Relaxed structures: TiAl3O6

Biaxial strain was applied to TiAl3O6 in the (0001) plane. Positive strain is tensile. The atoms and the rest of the lattice relaxed, so that the only stress is the imposed one.

TiAl3O6 (R3), spin-polarized, relaxed in PBEsol (GPAW):
{"group": "R3", "cell": {"a": 4.887, "c": 13.258}, "sites": [["Al", "3a", 0, 0, 0.3503], ["Al", "3a", 0, 0, 0.6485], ["Al", "3a", 0, 0, 0.8527], ["O", "9b", 0.0237, 0.6719, 0.9195], ["O", "9b", 0.0493, 0.3594, 0.4156], ["Ti", "3a", 0, 0, 0.1432]]}

TiAl3O6 (R3), +0.75% biaxial strain in the (0001) plane, spin-polarized, relaxed in PBEsol (GPAW):
{"group": "R3", "cell": {"a": 4.924, "c": 13.188}, "sites": [["Al", "3a", 0, 0, 0.3509], ["Al", "3a", 0, 0, 0.6482], ["Al", "3a", 0, 0, 0.8531], ["O", "9b", 0.0243, 0.672, 0.9194], ["O", "9b", 0.0497, 0.3599, 0.4157], ["Ti", "3a", 0, 0, 0.1426]]}

TiAl3O6 (R3), +1.5% biaxial strain in the (0001) plane, spin-polarized, relaxed in PBEsol (GPAW):
{"group": "R3", "cell": {"a": 4.961, "c": 13.12}, "sites": [["Al", "3a", 0, 0, 0.3515], ["Al", "3a", 0, 0, 0.6478], ["Al", "3a", 0, 0, 0.8534], ["O", "9b", 0.0248, 0.672, 0.9193], ["O", "9b", 0.0501, 0.3604, 0.4158], ["Ti", "3a", 0, 0, 0.1421]]}

TiAl3O6 (R3), +2.25% biaxial strain in the (0001) plane, spin-polarized, relaxed in PBEsol (GPAW):
{"group": "R3", "cell": {"a": 4.997, "c": 13.053}, "sites": [["Al", "3a", 0, 0, 0.3521], ["Al", "3a", 0, 0, 0.6475], ["Al", "3a", 0, 0, 0.8537], ["O", "9b", 0.0253, 0.672, 0.9192], ["O", "9b", 0.0505, 0.3609, 0.4159], ["Ti", "3a", 0, 0, 0.1415]]}

TiAl3O6 (R3), +2.25% biaxial strain in the (0001) plane, other dimensions held, spin-polarized, relaxed in PBEsol (GPAW):
{"group": "R3", "cell": {"a": 4.997, "c": 13.258}, "sites": [["Al", "3a", 0, 0, 0.3517], ["Al", "3a", 0, 0, 0.6481], ["Al", "3a", 0, 0, 0.8534], ["O", "9b", 0.0249, 0.6717, 0.9192], ["O", "9b", 0.0496, 0.3607, 0.4155], ["Ti", "3a", 0, 0, 0.1427]]}
